Relaxed structures: Ba2ZnWO6

One point defect at a time was put into Ba2ZnWO6: O vacancy; Zn-on-Ba antisite. The perfect cell has 30 atoms. Its lattice was held, and the atoms relaxed.

A neutral O vacancy in Ba2ZnWO6 (Fm-3m), 30-atom cell, relaxed in r2SCAN (VASP):
29
Lattice="-4.069 -4.069 0 -4.069 4.069 0 -4.069 0 -12.207" pbc="T T T"
Zn -8.138 0 -12.124
O -4.069 0 -10.378
Ba -6.104 -2.035 -10.099
O -8.138 0 -10.075
Ba -6.104 2.035 -10.099
O -8.138 -1.928 -8.13
O -10.067 0 -8.13
W -8.138 0 -8.102
O -6.21 0 -8.13
O -8.138 1.928 -8.13
Zn -4.069 0 -7.484
O -8.138 0 -6.175
Ba -6.104 -2.035 -6.114
Ba -6.104 2.035 -6.114
O -4.069 -1.898 -4.184
O -5.967 0 -4.184
O -2.171 0 -4.184
O -4.069 1.898 -4.184
Zn -8.138 0 -4.095
W -4.069 0 -4.026
O -4.069 0 -2.154
Ba -6.104 -2.035 -2
O -8.138 0 -2.049
Ba -6.104 2.035 -2
O -4.069 -2.129 -0.082
O -6.198 0 -0.082
O -1.94 0 -0.082
O -4.069 2.129 -0.082
W -8.138 0 -0.015

A neutral O vacancy in Ba2ZnWO6 (Fm-3m), 30-atom cell, relaxed in PBEsol (VASP):
29
Lattice="-4.0446 -4.0446 0 -4.0446 4.0446 0 -4.0446 0 -12.1337" pbc="T T T"
Zn -8.089 0 -12.053
O -4.045 0 -10.302
Ba -6.067 -2.022 -10.026
O -8.089 0 -10.019
Ba -6.067 2.022 -10.026
O -8.089 -1.928 -8.084
O -10.017 0 -8.084
W -8.089 0 -8.051
O -6.161 0 -8.084
O -8.089 1.928 -8.084
Zn -4.045 0 -7.417
Ba -6.067 -2.022 -6.078
O -8.089 0 -6.132
Ba -6.067 2.022 -6.078
O -4.045 -1.894 -4.169
O -5.939 0 -4.169
O -2.15 0 -4.169
O -4.045 1.894 -4.169
Zn -8.089 0 -4.066
W -4.045 0 -4.006
O -4.045 0 -2.139
Ba -6.067 -2.022 -1.981
O -8.089 0 -2.041
Ba -6.067 2.022 -1.981
O -4.045 -2.109 -0.088
O -6.154 0 -0.088
O -1.935 0 -0.088
O -4.045 2.109 -0.088
W -8.089 0 -0.012

A neutral Zn-on-Ba antisite in Ba2ZnWO6 (Fm-3m), 30-atom cell, relaxed in r2SCAN (VASP):
30
Lattice="-4.069 -4.069 0 -4.069 4.069 0 -4.069 0 -12.207" pbc="T T T"
O -10.268 0.01 -12.204
W -8.131 4.056 -12.194
O -8.145 -2.139 -12.099
O -6.007 -0.017 -12.122
Ba -6.11 -1.978 -10.174
O -4.025 -0.094 -10.217
Ba -6.095 2.02 -10.215
O -8.208 0.194 -9.961
O -8.079 -1.929 -8.292
O -6.262 0.18 -8.203
W -8.241 -0.032 -8.085
Zn -3.978 0.166 -8.107
O -10.13 -0.294 -8.032
O -8.635 1.814 -7.67
Zn -5.903 -1.177 -6.583
O -7.74 -0.393 -6.187
O -4.326 -0.046 -6.032
Ba -6.159 2.045 -6.003
O -2.177 -0.022 -4.152
O -4.059 -1.967 -4.075
Zn -8.13 -0.024 -4.147
W -4.094 -0.015 -4.061
O -4.146 1.888 -3.98
O -6.023 -0.024 -3.931
Ba -6.107 -2.06 -2.128
O -4.019 -0.076 -2.12
Ba -6.118 2.02 -2.043
O -8.188 0.026 -1.888
Zn -4.072 0.009 -0.05
O -4.06 2.124 -0.014

A neutral Zn-on-Ba antisite in Ba2ZnWO6 (Fm-3m), 30-atom cell, relaxed in PBEsol (VASP):
30
Lattice="-4.0446 -4.0446 0 -4.0446 4.0446 0 -4.0446 0 -12.1337" pbc="T T T"
W -8.083 4.032 -12.12
O -8.097 -2.118 -12.006
O -5.978 -0.018 -12.038
Ba -6.055 2.011 -10.161
Ba -6.068 -1.962 -10.122
O -3.997 -0.114 -10.149
O -8.167 0.215 -9.919
O -8.007 -1.919 -8.274
O -6.221 0.212 -8.167
Zn -3.947 0.162 -8.066
O -10.072 -0.326 -7.982
W -8.188 -0.031 -8.046
O -8.609 1.8 -7.612
Zn -5.872 -1.167 -6.545
O -7.689 -0.404 -6.148
O -4.298 -0.031 -5.998
Ba -6.124 2.027 -5.958
O -4.032 -1.963 -4.054
Zn -8.091 -0.028 -4.118
O -2.154 -0.021 -4.127
W -4.069 -0.018 -4.031
O -5.994 -0.024 -3.891
O -4.125 1.886 -3.936
Ba -6.075 -2.048 -2.116
O -3.984 -0.091 -2.097
Ba -6.082 2.006 -2.031
O -8.15 0.044 -1.885
O -6.155 0.016 -0.001
Zn -4.05 0.005 -0.039
O -4.032 2.107 -0.03
